Relaxed structures: AuHg3

In AuHg3, every Hg atom was replaced by Mg, Ga, Ag or In. Each began in the structure of AuHg3, and the atoms and the lattice relaxed within its symmetry.

AuHg3 (P63/mmc), unstable to distortion according to a learned potential, relaxed in PBE+D3(BJ) (VASP):
{"group": "P6_3/mmc", "cell": {"a": 5.914, "c": 5.695}, "sites": [["Au", "2d", "1/3", "2/3", 0.75], ["Hg", "6h", 0.1677, 0.3354, 0.25]]}

AuMg3 (P63/mmc), relaxed in PBE+D3(BJ) (VASP):
{"group": "P6_3/mmc", "cell": {"a": 5.979, "c": 4.738}, "sites": [["Au", "2d", "1/3", "2/3", 0.75], ["Mg", "6h", 0.1716, 0.3432, 0.25]]}

AuGa3 (P63/mmc), unstable to distortion according to a learned potential, relaxed in PBE+D3(BJ) (VASP):
{"group": "P6_3/mmc", "cell": {"a": 6.09, "c": 4.475}, "sites": [["Au", "2d", "1/3", "2/3", 0.75], ["Ga", "6h", 0.1679, 0.3358, 0.25]]}

AuAg3 (P63/mmc), relaxed in PBE+D3(BJ) (VASP):
{"group": "P6_3/mmc", "cell": {"a": 5.764, "c": 4.722}, "sites": [["Ag", "6h", 0.1664, 0.3328, 0.25], ["Au", "2d", "1/3", "2/3", 0.75]]}

AuIn3 (P63/mmc), unstable to distortion according to a learned potential, relaxed in PBE+D3(BJ) (VASP):
{"group": "P6_3/mmc", "cell": {"a": 7.085, "c": 4.425}, "sites": [["Au", "2d", "1/3", "2/3", 0.75], ["In", "6h", 0.1764, 0.3528, 0.25]]}

AuMg3 (P63/mmc), held on the lattice of AuHg3, relaxed in PBE+D3(BJ) (VASP):
{"group": "P6_3/mmc", "cell": {"a": 5.914, "c": 5.695}, "sites": [["Au", "2d", "1/3", "2/3", 0.75], ["Mg", "6h", 0.1687, 0.3373, 0.25]]}
